Computed properties of YGa4AlP6 (P3m1)

YGa4AlP6 was modelled from InGa4AlN6 (P3m1; itself made from GaN by substitution) by replacing In by Y, then replacing N by P.

Method
r2SCAN: meta-GGA DFT (our DFT code), gave the structure
HSE06: hybrid DFT (VASP), at the r2SCAN geometry
PBEsol: plane-wave DFT (our DFT code), relaxed for itself

Computing times, on virtual CPUs of a shared AMD EPYC server
Method | k-points | One run
r2SCAN (our DFT code) | 8×8×2 | 42 s on 1 CPU
PBEsol (our DFT code) | 8×8×2 | 30 s on 1 CPU
r2SCANh (our DFT code) | 5×5×1 | 39 s on 2 CPUs
HSE06 (VASP) | 5×5×1 | not given
One run is the wall time to compute the 12-atom cell from scratch, at fixed geometry with those k-points, plus any analysis of its bands, orbitals and charges, which differs between methods.

A machine-learned potential finds that this structure, once disturbed, distorts and gains at least 33 meV per atom. The formation energy's elemental references include orthorhombic P.

Structure
The crystal is trigonal (P3m1). Its primitive cell in fractional coordinates:
a, b, c = 3.91, 3.91, 19.845 Å; α, β, γ = 90°, 90°, 120°
P 0.6667 0.3333 0.2701
P 0.3333 0.6667 0.1129
P 0.6667 0.3333 0.6363
P 0.3333 0.6667 0.476
P 0.6667 0.3333 0.954
P 0.3333 0.6667 0.7952
Al 0.6667 0.3333 0.5161
Ga 0.6667 0.3333 0.1514
Ga 0.3333 0.6667 0.6753
Ga 0.6667 0.3333 0.834
Ga 0.3333 0.6667 0.9929
Y 0.3333 0.6667 0.3359

Properties
Property | r2SCAN | HSE06 | PBEsol
Band gap (eV) | 1.37 | 1.77 | 1.03
Formation energy (eV/atom) | −0.615 | n/a | −0.476
Volume per atom (Å³) | 21.90 | n/a | 21.64
Harmonic-mean hole mass (m_e) | 0.38 | n/a | 0.36
Mean electronic permittivity | 9.00 | n/a | n/a
Highest TO phonon at Γ (cm⁻¹) | 441 | n/a | 432

In r2SCAN the gap is indirect; the valence edge is mainly P p.

Stability
At 0 K, r2SCAN finds a vibration that is very soft or unstable.